Relaxed structures: Cu6GaSb

Hydrostatic pressure was applied to Cu6GaSb. The atoms and the lattice relaxed at each pressure.

Cu6GaSb (Pmm2), relaxed in LDA (CP2K):
{"group": "Pmm2", "cell": {"a": 4.151, "b": 5.433, "c": 4.57}, "sites": [["Cu", "1b", 0, 0.5, 0.6668], ["Cu", "1c", 0.5, 0, 0.2995], ["Cu", "2g", 0, 0.2679, 0.1673], ["Cu", "2h", 0.5, 0.2693, 0.8457], ["Ga", "1d", 0.5, 0.5, 0.3367], ["Sb", "1a", 0, 0, 0.671]]}

Cu6GaSb (Pmm2), at 5 GPa, relaxed in r2SCAN (VASP):
{"group": "Pmm2", "cell": {"a": 4.175, "b": 5.401, "c": 4.555}, "sites": [["Cu", "1b", 0, 0.5, 0.6669], ["Cu", "1c", 0.5, 0, 0.3064], ["Cu", "2g", 0, 0.2661, 0.1679], ["Cu", "2h", 0.5, 0.2666, 0.8428], ["Ga", "1d", 0.5, 0.5, 0.333], ["Sb", "1a", 0, 0, 0.6724]]}

Cu6GaSb (Pmm2), at 5 GPa, relaxed in PBEsol (VASP):
{"group": "Pmm2", "cell": {"a": 4.159, "b": 5.362, "c": 4.547}, "sites": [["Cu", "1b", 0, 0.5, 0.6675], ["Cu", "1c", 0.5, 0, 0.306], ["Cu", "2g", 0, 0.2651, 0.167], ["Cu", "2h", 0.5, 0.2654, 0.8436], ["Ga", "1d", 0.5, 0.5, 0.3351], ["Sb", "1a", 0, 0, 0.6702]]}

Cu6GaSb (Pmm2), at 5 GPa, relaxed in LDA (CP2K):
{"group": "Pmm2", "cell": {"a": 4.123, "b": 5.358, "c": 4.516}, "sites": [["Cu", "1b", 0, 0.5, 0.6673], ["Cu", "1c", 0.5, 0, 0.3027], ["Cu", "2g", 0, 0.2667, 0.1676], ["Cu", "2h", 0.5, 0.2675, 0.8441], ["Ga", "1d", 0.5, 0.5, 0.3356], ["Sb", "1a", 0, 0, 0.6709]]}

Cu6GaSb (Pmm2), at 10 GPa, relaxed in r2SCAN (VASP):
{"group": "Pmm2", "cell": {"a": 4.146, "b": 5.329, "c": 4.51}, "sites": [["Cu", "1b", 0, 0.5, 0.6673], ["Cu", "1c", 0.5, 0, 0.3085], ["Cu", "2g", 0, 0.2649, 0.1677], ["Cu", "2h", 0.5, 0.2651, 0.8422], ["Ga", "1d", 0.5, 0.5, 0.3326], ["Sb", "1a", 0, 0, 0.6717]]}

Cu6GaSb (Pmm2), at 10 GPa, relaxed in PBEsol (VASP):
{"group": "Pmm2", "cell": {"a": 4.129, "b": 5.3, "c": 4.501}, "sites": [["Cu", "1b", 0, 0.5, 0.6678], ["Cu", "1c", 0.5, 0, 0.3079], ["Cu", "2g", 0, 0.2643, 0.1672], ["Cu", "2h", 0.5, 0.2643, 0.8427], ["Ga", "1d", 0.5, 0.5, 0.3344], ["Sb", "1a", 0, 0, 0.6701]]}

Cu6GaSb (Pmm2), at 10 GPa, relaxed in LDA (CP2K):
{"group": "Pmm2", "cell": {"a": 4.097, "b": 5.295, "c": 4.473}, "sites": [["Cu", "1b", 0, 0.5, 0.6677], ["Cu", "1c", 0.5, 0, 0.305], ["Cu", "2g", 0, 0.2659, 0.1678], ["Cu", "2h", 0.5, 0.2662, 0.8431], ["Ga", "1d", 0.5, 0.5, 0.3349], ["Sb", "1a", 0, 0, 0.6708]]}

Cu6GaSb (Pmm2), at 15 GPa, relaxed in r2SCAN (VASP):
{"group": "Pmm2", "cell": {"a": 4.118, "b": 5.27, "c": 4.471}, "sites": [["Cu", "1b", 0, 0.5, 0.6677], ["Cu", "1c", 0.5, 0, 0.3098], ["Cu", "2g", 0, 0.264, 0.1678], ["Cu", "2h", 0.5, 0.2639, 0.8415], ["Ga", "1d", 0.5, 0.5, 0.3325], ["Sb", "1a", 0, 0, 0.6713]]}

Cu6GaSb (Pmm2), at 15 GPa, relaxed in PBEsol (VASP):
{"group": "Pmm2", "cell": {"a": 4.101, "b": 5.246, "c": 4.46}, "sites": [["Cu", "1b", 0, 0.5, 0.668], ["Cu", "1c", 0.5, 0, 0.3092], ["Cu", "2g", 0, 0.2637, 0.1673], ["Cu", "2h", 0.5, 0.2635, 0.842], ["Ga", "1d", 0.5, 0.5, 0.3342], ["Sb", "1a", 0, 0, 0.67]]}

Cu6GaSb (Pmm2), at 15 GPa, relaxed in LDA (CP2K):
{"group": "Pmm2", "cell": {"a": 4.072, "b": 5.242, "c": 4.435}, "sites": [["Cu", "1b", 0, 0.5, 0.6679], ["Cu", "1c", 0.5, 0, 0.3065], ["Cu", "2g", 0, 0.2652, 0.1679], ["Cu", "2h", 0.5, 0.2653, 0.8423], ["Ga", "1d", 0.5, 0.5, 0.3345], ["Sb", "1a", 0, 0, 0.6706]]}
